Computed properties of ZrTiGe2 (Pmn21)

ZrTiGe2 was built from ZrTiSi2 (Pmn21; itself made from TiSi by substitution) by replacing Si by Ge.

Method
We optimised the atoms and lattice with plane-wave PBE in Quantum ESPRESSO, keeping the symmetry. For comparison we relaxed it with the machine-learned potential PET-OMat-S.

Computing times, on virtual CPUs of a shared server
Method | k-points | One run
PBE (Quantum ESPRESSO) | 9×5×7 | 2.4 min on 6 CPUs
r2SCAN (GPAW) | 9×5×7 | not given
PET-OMat-S | n/a | under 1 s on 1 CPU
One run is the wall time to compute the 8-atom cell from scratch, at fixed geometry with those k-points, plus any analysis of its bands, orbitals and charges, which differs between methods.

The density of states is a broadened average over interpolated bands, and can be 20% or more from the value at the Fermi level itself.

Structure
The crystal is orthorhombic (Pmn21). Its primitive cell in JSON:
{"lattice_angstrom": [[3.8573, 0.0, 0.0], [0.0, 6.8967, 0.0], [0.0, 0.0, 5.2991]], "species": ["Ge", "Ge", "Ge", "Ge", "Ti", "Ti", "Zr", "Zr"], "fractional": [[0.0, 0.1865, 0.8422], [0.5, 0.2845, 0.1565], [0.5, 0.8135, 0.3422], [0.0, 0.7155, 0.6565], [0.0, 0.0731, 0.3672], [0.5, 0.9269, 0.8672], [0.5, 0.4265, 0.6341], [0.0, 0.5735, 0.1341]]}

Properties
Method | Formation energy (eV/atom) | Volume per atom (Å³) | Bulk modulus (GPa) | Density of states at E_F (states/eV per atom)
PBE | −0.689 | 17.62 | n/a | 0.30
PET-OMat-S | −0.685 | 17.67 | 123 | n/a

It has no band gap in PBE, and the states at the Fermi level are mainly Ti d and Zr d.

Stability
At 0 K, PET-OMat-S finds no imaginary vibration in a supercell of 64 atoms.